Mg6SeTe5 (P-3m1)

This crystal was built from Zn6SeTe5 (P-3m1; itself made from ZnTe by substitution) by replacing Zn by Mg.

How was it computed?
PBEsol: plane-wave DFT (Quantum ESPRESSO), gave the structure
PET-MAD-S 1.6: machine-learned potential, relaxed for itself

Computing times, on virtual CPUs of a shared server
Method | k-points | One run
PBEsol (Quantum ESPRESSO) | 9×9×2 | 2.5 min on 8 CPUs
PET-MAD-S 1.6 | n/a | under 1 s on 1 CPU
One run is the wall time to compute the 12-atom cell from scratch, at fixed geometry with those k-points, plus any analysis of its bands, orbitals and charges, which differs between methods.

Spin-orbit coupling is left out of the properties listed below, though the crystal holds Te.

Where are the atoms?
{"space_group": "P-3m1 (No. 164)", "abc_angstrom": [4.125, 4.125, 20.2], "angles": [90, 90, 120], "sites": [["Mg", "2d", 0.3333, 0.6667, 0.4149], ["Mg", "2c", 0, 0, 0.2449], ["Mg", "2d", 0.6667, 0.3333, 0.0746], ["Se", "1a", 0, 0, 0], ["Te", "2d", 0.6667, 0.3333, 0.3299], ["Te", "2d", 0.3333, 0.6667, 0.1599], ["Te", "1b", 0, 0, 0.5]]}

What does the calculation predict?
Property | Method and value
Band gap (eV) | PBEsol gives 0.39
Formation energy (eV/atom) | PBEsol gives −0.882, PET-MAD-S 1.6 gives −1.059
Volume per atom (Å³) | PBEsol gives 24.81, PET-MAD-S 1.6 gives 25.32
Bulk modulus (GPa) | PET-MAD-S 1.6 gives 48

In PBEsol the gap is indirect; the valence edge is mainly Te p; the conduction edge is mainly Mg s.

What is known of its stability?
At 0 K, PET-MAD-S 1.6 finds no imaginary vibration in a supercell of 48 atoms.